Relaxed structures: ScHfN2

In ScHfN2, every N atom was replaced by C or O. Each began in the structure of ScHfN2, and the atoms and the lattice relaxed within its symmetry.

ScHfN2 (P63/mmc), relaxed in LDA (VASP):
{"group": "P6_3/mmc", "cell": {"a": 3.13, "c": 10.439}, "sites": [["Hf", "2a", 0, 0, 0], ["N", "4f", "1/3", "2/3", 0.6191], ["Sc", "2c", "1/3", "2/3", 0.25]]}

ScHfN2 (P63/mmc), relaxed in r2SCAN+rVV10 (our DFT code):
{"group": "P6_3/mmc", "cell": {"a": 3.167, "c": 10.58}, "sites": [["Hf", "2a", 0, 0, 0], ["N", "4f", "1/3", "2/3", 0.6185], ["Sc", "2c", "1/3", "2/3", 0.25]]}

ScHfN2 (P63/mmc), relaxed in OFR2 (VASP):
{"group": "P6_3/mmc", "cell": {"a": 3.161, "c": 10.549}, "sites": [["Hf", "2a", 0, 0, 0], ["N", "4f", "1/3", "2/3", 0.6183], ["Sc", "2c", "1/3", "2/3", 0.25]]}

ScHfC2 (P63/mmc), relaxed in PBEsol (our DFT code):
{"group": "P6_3/mmc", "cell": {"a": 3.294, "c": 10.487}, "sites": [["C", "4f", "1/3", "2/3", 0.6211], ["Hf", "2a", 0, 0, 0], ["Sc", "2c", "1/3", "2/3", 0.25]]}

ScHfC2 (P63/mmc), relaxed in LDA (VASP):
{"group": "P6_3/mmc", "cell": {"a": 3.274, "c": 10.407}, "sites": [["C", "4f", "1/3", "2/3", 0.6214], ["Hf", "2a", 0, 0, 0], ["Sc", "2c", "1/3", "2/3", 0.25]]}

ScHfC2 (P63/mmc), relaxed in r2SCAN+rVV10 (our DFT code):
{"group": "P6_3/mmc", "cell": {"a": 3.316, "c": 10.554}, "sites": [["C", "4f", "1/3", "2/3", 0.6204], ["Hf", "2a", 0, 0, 0], ["Sc", "2c", "1/3", "2/3", 0.25]]}

ScHfC2 (P63/mmc), relaxed in OFR2 (VASP):
{"group": "P6_3/mmc", "cell": {"a": 3.309, "c": 10.548}, "sites": [["C", "4f", "1/3", "2/3", 0.6203], ["Hf", "2a", 0, 0, 0], ["Sc", "2c", "1/3", "2/3", 0.25]]}

ScHfC2 (P63/mmc), relaxed in HSE06 (our DFT code):
{"group": "P6_3/mmc", "cell": {"a": 3.35, "c": 10.347}, "sites": [["C", "4f", "1/3", "2/3", 0.6234], ["Hf", "2a", 0, 0, 0], ["Sc", "2c", "1/3", "2/3", 0.25]]}

ScHfC2 (P63/mmc), relaxed in HISS (our DFT code):
{"group": "P6_3/mmc", "cell": {"a": 3.358, "c": 10.228}, "sites": [["C", "4f", "1/3", "2/3", 0.6248], ["Hf", "2a", 0, 0, 0], ["Sc", "2c", "1/3", "2/3", 0.25]]}

ScHfO2 (P63/mmc), relaxed in r2SCAN (our DFT code):
{"group": "P6_3/mmc", "cell": {"a": 3.025, "c": 11.491}, "sites": [["Hf", "2a", 0, 0, 0], ["O", "4f", "1/3", "2/3", 0.6335], ["Sc", "2c", "1/3", "2/3", 0.25]]}

ScHfO2 (P63/mmc), relaxed in PBEsol (our DFT code):
{"group": "P6_3/mmc", "cell": {"a": 3.021, "c": 11.274}, "sites": [["Hf", "2a", 0, 0, 0], ["O", "4f", "1/3", "2/3", 0.6323], ["Sc", "2c", "1/3", "2/3", 0.25]]}

ScHfO2 (P63/mmc), relaxed in LDA (VASP):
{"group": "P6_3/mmc", "cell": {"a": 2.997, "c": 11.08}, "sites": [["Hf", "2a", 0, 0, 0], ["O", "4f", "1/3", "2/3", 0.6307], ["Sc", "2c", "1/3", "2/3", 0.25]]}

ScHfO2 (P63/mmc), relaxed in r2SCAN+rVV10 (our DFT code):
{"group": "P6_3/mmc", "cell": {"a": 3.016, "c": 11.448}, "sites": [["Hf", "2a", 0, 0, 0], ["O", "4f", "1/3", "2/3", 0.6333], ["Sc", "2c", "1/3", "2/3", 0.25]]}

ScHfO2 (P63/mmc), relaxed in OFR2 (VASP):
{"group": "P6_3/mmc", "cell": {"a": 3.016, "c": 11.356}, "sites": [["Hf", "2a", 0, 0, 0], ["O", "4f", "1/3", "2/3", 0.6318], ["Sc", "2c", "1/3", "2/3", 0.25]]}

ScHfO2 (P63/mmc), relaxed in HSE06 (our DFT code):
{"group": "P6_3/mmc", "cell": {"a": 3.028, "c": 11.403}, "sites": [["Hf", "2a", 0, 0, 0], ["O", "4f", "1/3", "2/3", 0.6343], ["Sc", "2c", "1/3", "2/3", 0.25]]}

ScHfO2 (P63/mmc), relaxed in HISS (our DFT code):
{"group": "P6_3/mmc", "cell": {"a": 3.019, "c": 11.408}, "sites": [["Hf", "2a", 0, 0, 0], ["O", "4f", "1/3", "2/3", 0.6351], ["Sc", "2c", "1/3", "2/3", 0.25]]}

ScHfO2 (P63/mmc), held on the lattice of ScHfN2, relaxed in r2SCAN (our DFT code):
{"group": "P6_3/mmc", "cell": {"a": 3.174, "c": 10.604}, "sites": [["Hf", "2a", 0, 0, 0], ["O", "4f", "1/3", "2/3", 0.6241], ["Sc", "2c", "1/3", "2/3", 0.25]]}

ScHfO2 (P63/mmc), held on the lattice of ScHfN2, relaxed in PBEsol (our DFT code):
{"group": "P6_3/mmc", "cell": {"a": 3.154, "c": 10.527}, "sites": [["Hf", "2a", 0, 0, 0], ["O", "4f", "1/3", "2/3", 0.6257], ["Sc", "2c", "1/3", "2/3", 0.25]]}

ScHfO2 (P63/mmc), held on the lattice of ScHfN2, relaxed in LDA (VASP):
{"group": "P6_3/mmc", "cell": {"a": 3.13, "c": 10.439}, "sites": [["Hf", "2a", 0, 0, 0], ["O", "4f", "1/3", "2/3", 0.6243], ["Sc", "2c", "1/3", "2/3", 0.25]]}

ScHfO2 (P63/mmc), held on the lattice of ScHfN2, relaxed in r2SCAN+rVV10 (our DFT code):
{"group": "P6_3/mmc", "cell": {"a": 3.167, "c": 10.58}, "sites": [["Hf", "2a", 0, 0, 0], ["O", "4f", "1/3", "2/3", 0.6244], ["Sc", "2c", "1/3", "2/3", 0.25]]}

ScHfO2 (P63/mmc), held on the lattice of ScHfN2, relaxed in OFR2 (VASP):
{"group": "P6_3/mmc", "cell": {"a": 3.161, "c": 10.55}, "sites": [["Hf", "2a", 0, 0, 0], ["O", "4f", "1/3", "2/3", 0.6232], ["Sc", "2c", "1/3", "2/3", 0.25]]}

ScHfO2 (P63/mmc), held on the lattice of ScHfN2, relaxed in HSE06 (our DFT code):
{"group": "P6_3/mmc", "cell": {"a": 3.169, "c": 10.579}, "sites": [["Hf", "2a", 0, 0, 0], ["O", "4f", "1/3", "2/3", 0.6252], ["Sc", "2c", "1/3", "2/3", 0.25]]}

ScHfO2 (P63/mmc), held on the lattice of ScHfN2, relaxed in HISS (our DFT code):
{"group": "P6_3/mmc", "cell": {"a": 3.162, "c": 10.562}, "sites": [["Hf", "2a", 0, 0, 0], ["O", "4f", "1/3", "2/3", 0.6247], ["Sc", "2c", "1/3", "2/3", 0.25]]}
